Ta2W4Ti (R-3m)

This crystal was modelled from Ta2W4Mo (R-3m) by replacing Mo by Ti.

r2SCAN: meta-GGA DFT, gave the structure
PBEsol: plane-wave DFT, relaxed for itself

Computing times, on virtual CPUs of a shared AMD EPYC server
Method | k-points | One run
r2SCAN | 9×9×9 | 64 s on 1 CPU
PBEsol | 9×9×9 | 42 s on 1 CPU
r2SCAN+SOC | 9×9×9 | 2.3 min on 8 CPUs
HSE06 | 7×7×7 | 39 s on 6 CPUs
PBEsol+DMFT (w2dynamics) | 8×8×8 | not given
One run is the wall time to compute the 7-atom cell from scratch, at fixed geometry with those k-points, plus any analysis of its bands, orbitals and charges, which differs between methods. DMFT's k-points and times are for primitive cells, which can have fewer atoms, and one run covers its bands and all the iterations of its loop.

The resistivity is only the part that phonons cause in a perfect, ordered crystal, by the Boltzmann equation with harmonic phonons and no thermal expansion. In tests, half of 74 compounds measured 1.1 to 2 times r2SCAN's value, or 1.2 to 2.1 times PBEsol's, in part from their defects. A quarter measured more, carbides often several times as much, and a few about a third less than was computed. Spin-orbit coupling is left out, and can matter with Ta or W: in tests with Ta, W, Re, Ir and Pt, leaving it out put the resistivity 4 to 36% low. The mean over directions is the inverse of the mean conductivity, and is near a polycrystal's value.

{"space_group": "R-3m (No. 166, hexagonal axes)", "abc_angstrom": [4.554, 4.554, 19.224], "angles": [90, 90, 120], "sites": [["Ti", "3a", 0, 0, 0], ["Ta", "6c", 0, 0, 0.2855], ["W", "6c", 0, 0, 0.1428], ["W", "6c", 0, 0, 0.4296]]}

At 0 K, r2SCAN finds no imaginary vibration in a supercell of 448 atoms.

Property | r2SCAN | PBEsol
Formation energy (eV/atom) | −0.038 | −0.049
Volume per atom (Å³) | 16.44 | 16.15
Resistivity from phonons at 300 K (mean over directions), in μΩ cm | 14.4 | 13.0
Bulk modulus (GPa) | n/a | 253

It has no band gap in r2SCAN, and the states at the Fermi level are mainly W d, Ta d and Ti d. It has none in HSE06 either. Dynamical mean-field theory (PBEsol+DMFT in w2dynamics; U = 3.7 eV and J = 0.57 eV on Ti d) describes the paramagnet at 600 K. Such results depend on U and J. The paramagnet is a Fermi liquid. It has a mass enhancement of 1.1 and no large unscreened d moment.